Relaxed structures: SrAcFeO4

One point defect at a time was put into SrAcFeO4: Fe vacancy; H interstitial. The perfect cell has 35 atoms. Its lattice was held, and the atoms relaxed.

A neutral Fe vacancy in SrAcFeO4 (I4mm), 35-atom cell, spin-polarized, relaxed in r2SCAN:
{"group": "I4", "cell": {"a": 8.691, "c": 13.111}, "sites": [["Ac", "2a", 0, 0, 0.5178], ["Ac", "8c", 0.0943, 0.2929, 0.0171], ["Fe", "8c", 0.0983, 0.3002, 0.6703], ["O", "2a", 0, 0, 0.3416], ["O", "2a", 0, 0, 0.9773], ["O", "4b", 0, 0.5, 0.157], ["O", "8c", 0.0951, 0.3007, 0.4907], ["O", "8c", 0.0977, 0.7977, 0.6595], ["O", "8c", 0.1014, 0.2988, 0.8209], ["O", "8c", 0.1105, 0.7825, 0.1544], ["Sr", "2a", 0, 0, 0.7968], ["Sr", "8c", 0.0912, 0.2798, 0.2971]]}

A neutral Fe vacancy in SrAcFeO4 (I4mm), 35-atom cell, spin-polarized, relaxed in PBEsol (doubtful):
{"group": "I4", "cell": {"a": 8.459, "c": 13.112}, "sites": [["Ac", "2a", 0, 0, 0.9216], ["Ac", "8c", 0.096, 0.2914, 0.4177], ["Fe", "8c", 0.0984, 0.3021, 0.0646], ["O", "2a", 0, 0, 0.3753], ["O", "2a", 0, 0, 0.7455], ["O", "4b", 0, 0.5, 0.0599], ["O", "8c", 0.097, 0.3025, 0.9003], ["O", "8c", 0.0987, 0.7955, 0.0591], ["O", "8c", 0.1034, 0.3011, 0.2171], ["O", "8c", 0.1054, 0.7867, 0.5541], ["Sr", "2a", 0, 0, 0.194], ["Sr", "8c", 0.0928, 0.2829, 0.695]]}

A neutral H interstitial in SrAcFeO4 (I4mm), 35-atom cell, spin-polarized, relaxed in r2SCAN:
36
Lattice="7.7732 -3.8866 0 3.8866 7.7732 0 -5.8299 -1.9433 6.5555" pbc="T T T"
O 5.751 -1.895 0.324
O 1.895 1.957 0.319
O 5.771 2.037 0.31
O 9.725 2.004 0.305
O 5.752 5.884 0.425
O 7.767 0.066 2.192
O -0.078 0.042 2.435
O 3.806 0.074 2.426
O 3.836 3.908 2.42
O 7.746 3.953 2.415
Ac 5.697 -1.964 2.854
Ac 1.891 -1.878 2.887
Ac 1.938 1.939 2.862
Ac 5.723 2.09 2.852
Ac 1.958 5.914 2.862
H -0.21 3.928 3.131
O 5.835 0.056 4.541
O -0.054 2.041 4.591
O 1.859 3.939 4.624
O -0.051 5.844 4.596
O 1.884 -3.827 4.655
O -0.048 -1.881 4.657
O 3.84 -1.9 4.659
O -1.998 0.048 4.66
O 1.906 0.058 4.664
O 3.845 1.999 4.66
Fe 3.834 -3.873 4.909
Fe -0.053 0.092 4.887
Fe 3.883 0.056 4.882
Fe 3.801 3.941 4.914
Fe -0.043 3.942 5.128
Sr 1.892 -1.884 6.398
Sr 1.866 -5.743 6.545
Sr -1.952 -1.854 6.543
Sr 1.923 1.949 6.532
Sr -2.031 1.973 6.534

A neutral H interstitial in SrAcFeO4 (I4mm), 35-atom cell, spin-polarized, relaxed in PBEsol (doubtful):
36
Lattice="7.5661 -3.7831 0 3.7831 7.5661 0 -5.6746 -1.8915 6.5558" pbc="T T T"
O 5.606 -1.847 0.253
O 9.452 1.947 0.39
O 1.856 1.952 0.397
O 5.581 1.99 0.388
O 5.606 5.705 0.44
O 7.502 0.05 2.202
O -0.077 0.062 2.449
O 7.542 3.838 2.445
O 3.742 0.054 2.451
O 3.72 3.828 2.6
Ac 5.563 -1.883 2.783
Ac 1.846 -1.832 2.84
Ac 1.867 1.882 2.818
Ac 5.589 1.996 2.817
Ac 1.889 5.769 2.816
H -0.089 3.844 3.194
O -0.057 1.967 4.636
O 1.832 -3.728 4.665
O -0.054 -1.842 4.681
O 3.741 -1.84 4.664
O 1.846 0.049 4.704
O 5.664 0.046 4.653
O -1.952 0.06 4.664
O 3.735 1.952 4.668
O 1.823 3.829 4.682
Fe 3.71 3.838 4.723
O -0.049 5.703 4.714
Fe 3.724 -3.755 4.766
Fe -0.048 0.057 4.776
Fe 3.753 0.059 4.764
Fe -0.035 3.834 5.044
Sr 1.849 -1.856 6.411
Sr 1.807 -5.585 6.52
Sr -1.898 -1.802 6.525
Sr -1.991 1.916 6.541
Sr 1.873 1.9 6.521
